VPd2Al (Fm-3m)

This crystal was derived from VNi2Al (Fm-3m) by replacing Ni by Pd.

How was it computed?
Our DFT code relaxed the cell in r2SCAN, with our DFT code's soft PAW datasets, plane waves to 500 eV, Gaussian smearing of 0.1 eV. A copy was also relaxed with the hybrid HSE06 (our DFT code) and PBEsol (our DFT code).

Computing times, on virtual CPUs of a shared AMD EPYC server
Method | k-points | One run
r2SCAN (our DFT code) | 11×11×11 | 32 s on 1 CPU
r2SCAN (VASP) | 11×11×11 | not given
PBEsol (our DFT code) | 11×11×11 | 18 s on 1 CPU
r2SCAN+SOC (VASP) | 11×11×11 | not given
SCAN+rVV10 (VASP) | 11×11×11 | not given
r2SCAN+rVV10 (our DFT code) | 11×11×11 | 18 s on 1 CPU
HSE06 (our DFT code) | 9×9×9 | 40 s on 8 CPUs
PBEsol+DMFT (w2dynamics) | 16×16×16 | not given
One run is the wall time to compute the 4-atom cell from scratch, at fixed geometry with those k-points, plus any analysis of its bands, orbitals and charges, which differs between methods. DMFT's k-points and times are for primitive cells, which can have fewer atoms, and one run covers its bands and all the iterations of its loop.

A machine-learned potential finds that this structure, once disturbed, distorts and gains at least 24 meV per atom. r2SCAN tends to overstate a metal's moments. The Fermi velocity is from interpolated bands, which at times puts it 10 to 20% too low. HSE06 tends to make a metal's bands too wide and its moments too large, so a GGA is often nearer to measurement. The density of states is a broadened average over interpolated bands, and can be 20% or more from the value at the Fermi level itself. Bulk VPd2Al was computed with parallel spins. At its relaxed geometry under PBEsol, the lower of two antiparallel starts ends about 45 meV per magnetic atom lower, so the moment, gap and stability given are not the ground state's. That test may not hold for r2SCAN, which finds much larger moments.

Where are the atoms?
Cubic, Fm-3m (No. 225), with a = 6.165 Å
Al 4b (0, 0, 1/2)
V 4a (0, 0, 0)
Pd 8c (1/4, 1/4, 1/4)

What is known of its stability?
At 0 K, r2SCAN finds no imaginary vibration at the zone centre, though PBEsol finds almost no stiffness against one strain.

What does the calculation predict?
Property | Method and value
Formation energy (eV/atom) | r2SCAN gives −0.522, HSE06 gives −0.757, PBEsol gives −0.445
Spin moment per atom (μB) | r2SCAN gives 0.59, HSE06 gives 0.62, PBEsol gives 0.45
Volume per atom (Å³) | r2SCAN gives 14.65, HSE06 gives 14.81, PBEsol gives 14.28
Density of states at E_F (states/eV per atom) | r2SCAN gives 0.72, HSE06 gives 0.48, PBEsol gives 1.21
Highest phonon at Γ (cm⁻¹) | r2SCAN gives 260, HSE06 gives 253, PBEsol gives 269
Mean Fermi velocity (10⁵ m/s) | r2SCAN gives 4.0, PBEsol gives 2.2

It has no band gap in r2SCAN. It has none in HSE06 either. Dynamical mean-field theory (PBEsol+DMFT in w2dynamics; U = 5.1 eV and J = 0.7 eV on Pd d; U = 4.9 eV and J = 0.64 eV on V d) describes the paramagnet at 600 K. Such results depend on U and J. The paramagnet is a metal whose carriers scatter strongly off the large moments of V, so no mass enhancement is given. It has unscreened d moments of up to 2.4 μB.